Hexagonal LaRh3Al2 from first principles

This crystal was derived from LaAg3Al2 (P6/mmm) by replacing Ag by Rh.

We optimised the atoms and lattice with plane-wave r2SCAN in our DFT code, keeping the symmetry. For comparison we relaxed it with the hybrid HSE06 (our DFT code).

Computing times, on virtual CPUs of a shared AMD EPYC server
Method | k-points | One run
r2SCAN (our DFT code) | 8×8×9 | 32 s on 1 CPU
r2SCAN+SOC (our DFT code) | 8×8×9 | 73 s on 1 CPU
HSE06 (our DFT code) | 7×7×7 | 59 s on 4 CPUs
HSE12s+SOC (our DFT code) | 7×7×7 | 2 min on 16 CPUs
PBEsol+DMFT (w2dynamics) | 12×10×10 | not given
One run is the wall time to compute the 6-atom cell from scratch, at fixed geometry with those k-points, plus any analysis of its bands, orbitals and charges, which differs between methods. DMFT's k-points and times are for primitive cells, which can have fewer atoms, and one run covers its bands and all the iterations of its loop.

The plasma energy is the unscreened one, from the bands' slopes on the Fermi surface, which was sampled on a fine grid of its own, and not on the k-mesh. It is not the plasmon's energy, which is shifted by transitions between bands. Among metals that have been measured, Drude fits to optical data mostly come within 10% of such values for simple and noble metals. They are up to about 40% lower for transition metals and their compounds, and lower still for strongly correlated ones. The mean over directions is a root mean square, and can be far from the value in any one direction: here the values in the basal plane and along c differ by a factor of up to 2.4. The product ρλ of resistivity and mean free path follows from the Fermi surface alone, which was sampled on a fine grid of its own, and not on the k-mesh. It assumes one mean free path λ for all electrons, and gives neither ρ nor λ by itself. The smaller it is, the less resistivity a thin film's or wire's surfaces add. As a guide to real films it is rough: among metals that have been measured, fits to resistivity against thickness match it for some, and are larger for most, at times tenfold. The mean over directions is a harmonic one, and can be far from the value in any one direction: here the values in the basal plane and along c differ by a factor of up to 4.3. HSE06 tends to make a metal's bands too wide and its moments too large, so a GGA is often nearer to measurement.

The crystal is hexagonal, P6/mmm (No. 191), with a = 5.673 Å, c = 3.749 Å. Its sites are Al 2c (1/3, 2/3, 0); Rh 3g (0, 1/2, 1/2); La 1a (0, 0, 0).

Formation energy (eV/atom): r2SCAN gives −0.958, HSE06 gives −1.115
Volume per atom (Å³): r2SCAN gives 17.42, HSE06 gives 17.25
Drude plasma energy (mean over directions), in eV: r2SCAN gives 5.40
Resistivity times mean free path, ρλ (mean over directions), in 10⁻¹⁶ Ω m²: r2SCAN gives 11.3

It has no band gap in r2SCAN, and the states at the Fermi level are mainly Rh d and Al p. It has none in HSE06 or HSE12s+SOC either. Dynamical mean-field theory (PBEsol+DMFT in w2dynamics; U = 4.5 eV and J = 0.67 eV on Rh d; no 4f states) describes the paramagnet at 600 K. Such results depend on U and J. The paramagnet is a Fermi liquid. It has a mass enhancement of 1.1 and no large unscreened d moment.

At 0 K, PBEsol in our DFT code finds an imaginary vibration in a supercell of 324 atoms, which may only come from too few k-points, though GAM in the program VASP finds no imaginary vibration at the zone centre.